Relaxed structures: RhPSe

In RhPSe, every Rh atom was replaced by Co or Ir. Each began in the structure of RhPSe, and the atoms and the lattice relaxed within its symmetry.

RhPSe (P213), relaxed in OFR2 (VASP):
{"group": "P2_13", "cell": {"a": 5.802}, "sites": [["P", "4a", 0.1148, 0.8852, 0.3852], ["Rh", "4a", 0.013, 0.013, 0.013], ["Se", "4a", 0.116, 0.616, 0.884]]}

RhPSe (P213), relaxed in HSEsol+SOC (our DFT code):
{"group": "P2_13", "cell": {"a": 5.746}, "sites": [["P", "4a", 0.1142, 0.8858, 0.3858], ["Rh", "4a", 0.012, 0.012, 0.012], ["Se", "4a", 0.1155, 0.6155, 0.8845]]}

RhPSe (P213), relaxed in vdW-DF2 (SIESTA):
{"group": "P2_13", "cell": {"a": 6.089}, "sites": [["P", "4a", 0.1132, 0.8868, 0.3868], ["Rh", "4a", 0.0173, 0.0173, 0.0173], ["Se", "4a", 0.1151, 0.6151, 0.8849]]}

CoPSe (P213), relaxed in HSE06 (our DFT code):
{"group": "P2_13", "cell": {"a": 5.563}, "sites": [["Co", "4a", 0.01, 0.01, 0.01], ["P", "4a", 0.1177, 0.8823, 0.3823], ["Se", "4a", 0.1191, 0.6191, 0.8809]]}

CoPSe (P213), relaxed in LDA (our DFT code):
{"group": "P2_13", "cell": {"a": 5.479}, "sites": [["Co", "4a", 0.0109, 0.0109, 0.0109], ["P", "4a", 0.1204, 0.8796, 0.3796], ["Se", "4a", 0.1227, 0.6227, 0.8773]]}

CoPSe (P213), relaxed in OFR2 (VASP):
{"group": "P2_13", "cell": {"a": 5.554}, "sites": [["Co", "4a", 0.011, 0.011, 0.011], ["P", "4a", 0.1193, 0.8807, 0.3807], ["Se", "4a", 0.1212, 0.6212, 0.8788]]}

CoPSe (P213), relaxed in HSEsol+SOC (our DFT code):
{"group": "P2_13", "cell": {"a": 5.508}, "sites": [["Co", "4a", 0.0097, 0.0097, 0.0097], ["P", "4a", 0.1184, 0.8816, 0.3816], ["Se", "4a", 0.12, 0.62, 0.88]]}

CoPSe (P213), relaxed in vdW-DF2 (SIESTA):
{"group": "P2_13", "cell": {"a": 5.831}, "sites": [["Co", "4a", 0.0163, 0.0163, 0.0163], ["P", "4a", 0.118, 0.882, 0.382], ["Se", "4a", 0.1199, 0.6199, 0.8801]]}

IrPSe (P213), relaxed in PBEsol (VASP):
{"group": "P2_13", "cell": {"a": 5.8}, "sites": [["Ir", "4a", 0.0135, 0.0135, 0.0135], ["P", "4a", 0.116, 0.884, 0.384], ["Se", "4a", 0.116, 0.616, 0.884]]}

IrPSe (P213), relaxed in r2SCAN (our DFT code):
{"group": "P2_13", "cell": {"a": 5.83}, "sites": [["Ir", "4a", 0.0142, 0.0142, 0.0142], ["P", "4a", 0.115, 0.885, 0.385], ["Se", "4a", 0.1152, 0.6152, 0.8848]]}

IrPSe (P213), relaxed in LDA (our DFT code):
{"group": "P2_13", "cell": {"a": 5.766}, "sites": [["Ir", "4a", 0.0135, 0.0135, 0.0135], ["P", "4a", 0.1161, 0.8839, 0.3839], ["Se", "4a", 0.1161, 0.6161, 0.8839]]}

IrPSe (P213), relaxed in OFR2 (VASP):
{"group": "P2_13", "cell": {"a": 5.818}, "sites": [["Ir", "4a", 0.0136, 0.0136, 0.0136], ["P", "4a", 0.1156, 0.8844, 0.3844], ["Se", "4a", 0.1157, 0.6157, 0.8843]]}

IrPSe (P213), relaxed in HSEsol+SOC (our DFT code):
{"group": "P2_13", "cell": {"a": 5.764}, "sites": [["Ir", "4a", 0.0122, 0.0122, 0.0122], ["P", "4a", 0.1152, 0.8848, 0.3848], ["Se", "4a", 0.1149, 0.6149, 0.8851]]}

IrPSe (P213), relaxed in vdW-DF2 (SIESTA):
{"group": "P2_13", "cell": {"a": 6.059}, "sites": [["Ir", "4a", 0.0191, 0.0191, 0.0191], ["P", "4a", 0.1154, 0.8846, 0.3846], ["Se", "4a", 0.116, 0.616, 0.884]]}

CoPSe (P213), held on the lattice of RhPSe, relaxed in HSE06 (our DFT code):
{"group": "P2_13", "cell": {"a": 5.787}, "sites": [["Co", "4a", 0.011, 0.011, 0.011], ["P", "4a", 0.1153, 0.8847, 0.3847], ["Se", "4a", 0.1163, 0.6163, 0.8837]]}

CoPSe (P213), held on the lattice of RhPSe, relaxed in PBEsol (VASP):
{"group": "P2_13", "cell": {"a": 5.779}, "sites": [["Co", "4a", 0.0126, 0.0126, 0.0126], ["P", "4a", 0.1179, 0.8821, 0.3821], ["Se", "4a", 0.1198, 0.6198, 0.8802]]}

CoPSe (P213), held on the lattice of RhPSe, relaxed in r2SCAN (our DFT code):
{"group": "P2_13", "cell": {"a": 5.827}, "sites": [["Co", "4a", 0.0131, 0.0131, 0.0131], ["P", "4a", 0.1156, 0.8844, 0.3844], ["Se", "4a", 0.1172, 0.6171, 0.8829]]}

CoPSe (P213), held on the lattice of RhPSe, relaxed in LDA (our DFT code):
{"group": "P2_13", "cell": {"a": 5.744}, "sites": [["Co", "4a", 0.0124, 0.0124, 0.0124], ["P", "4a", 0.1184, 0.8816, 0.3816], ["Se", "4a", 0.1202, 0.6202, 0.8798]]}

CoPSe (P213), held on the lattice of RhPSe, relaxed in OFR2 (VASP):
{"group": "P2_13", "cell": {"a": 5.802}, "sites": [["Co", "4a", 0.0122, 0.0122, 0.0122], ["P", "4a", 0.1171, 0.8829, 0.3829], ["Se", "4a", 0.1185, 0.6185, 0.8815]]}

CoPSe (P213), held on the lattice of RhPSe, relaxed in HSEsol+SOC (our DFT code):
{"group": "P2_13", "cell": {"a": 5.746}, "sites": [["Co", "4a", 0.0107, 0.0107, 0.0107], ["P", "4a", 0.116, 0.884, 0.384], ["Se", "4a", 0.1171, 0.6171, 0.8829]]}

CoPSe (P213), held on the lattice of RhPSe, relaxed in vdW-DF2 (SIESTA):
{"group": "P2_13", "cell": {"a": 6.089}, "sites": [["Co", "4a", 0.0195, 0.0195, 0.0195], ["P", "4a", 0.1156, 0.8844, 0.3844], ["Se", "4a", 0.1174, 0.6174, 0.8826]]}
